Relaxed structures: CaNiGa4

One point defect at a time was put into CaNiGa4: Ga vacancy (next to 2 Ni); Ga vacancy (next to 2 Ca, 8 Ga and 2 Ni); Ca interstitial. The perfect cell has 24 atoms. Its lattice was held, and the atoms relaxed.

CaNiGa4 (Pmma), relaxed in PBEsol:
{"group": "Pmma", "cell": {"a": 7.54, "b": 3.947, "c": 6.822}, "sites": [["Ca", "2f", 0.25, 0.5, 0.385], ["Ga", "2b", 0, 0.5, 0], ["Ga", "2e", 0.25, 0, 0.057], ["Ga", "4i", 0.0672, 0, 0.6918], ["Ni", "2f", 0.25, 0.5, 0.8096]]}

A neutral Ga vacancy (next to 2 Ni) in CaNiGa4 (Pmma), 24-atom cell, relaxed in PBEsol:
{"group": "C2/m", "cell": {"a": 13.644, "b": 7.893, "c": 10.168, "beta": 132.14}, "sites": [["Ca", "4i", 0.1834, 0.5, 0.7534], ["Ca", "4i", 0.1854, 0, 0.7528], ["Ga", "2b", 0, 0.5, 0], ["Ga", "4i", 0.247, 0, 0.5012], ["Ga", "8j", 0.0651, 0.25, 0.4348], ["Ga", "8j", 0.119, 0.241, 0.9349], ["Ga", "8j", 0.1413, 0.2373, 0.2321], ["Ni", "4i", 0.0274, 0, 0.246], ["Ni", "4i", 0.0311, 0.5, 0.2519]]}

A neutral Ga vacancy (next to 2 Ca, 8 Ga and 2 Ni) in CaNiGa4 (Pmma), 24-atom cell, relaxed in PBEsol:
{"group": "Fmm2", "cell": {"a": 7.893, "b": 15.08, "c": 13.644}, "sites": [["Ca", "8b", 0.25, 0.25, 0.0639], ["Ca", "8d", 0.2472, 0, 0.1862], ["Ga", "4a", 0, 0, 0.8512], ["Ga", "8c", 0, 0.0872, 0.528], ["Ga", "8c", 0, 0.0932, 0.0316], ["Ga", "8c", 0, 0.159, 0.7193], ["Ga", "8c", 0, 0.1611, 0.2188], ["Ga", "8c", 0, 0.2319, 0.8993], ["Ga", "16e", 0.2074, 0.1177, 0.3718], ["Ni", "8b", 0.25, 0.25, 0.2851], ["Ni", "8d", 0.2379, 0, 0.9755]]}

A neutral Ca interstitial in CaNiGa4 (Pmma), 24-atom cell, relaxed in PBEsol:
25
Lattice="0 7.8934 0 0 -3.9467 -6.822 -7.5402 3.9467 0" pbc="T T T"
Ga -3.853 0 -6.659
Ga -5.634 1.987 -6.363
Ga -5.634 5.906 -6.363
Ni -1.788 3.947 -5.655
Ni -1.873 0 -5.553
Ga -3.244 2.227 -4.908
Ga -3.244 5.666 -4.908
Ga -0.611 -1.864 -4.78
Ga -0.611 1.864 -4.78
Ca -6.469 7.893 -4.262
Ca -5.63 3.947 -4.165
Ca -3.925 0 -3.579
Ca -1.913 3.947 -2.671
Ca -1.305 0 -2.568
Ga -6.911 5.979 -2.063
Ga -6.911 9.808 -2.063
Ga -4.2 2.144 -1.934
Ga -4.2 5.749 -1.934
Ni -5.636 3.947 -1.293
Ni -5.655 7.893 -1.289
Ga -1.835 2.014 -0.45
Ga -1.835 5.879 -0.45
Ga -3.634 7.893 -0.25
Ga -7.489 3.947 -0.077
Ga -7.517 7.893 -0.002
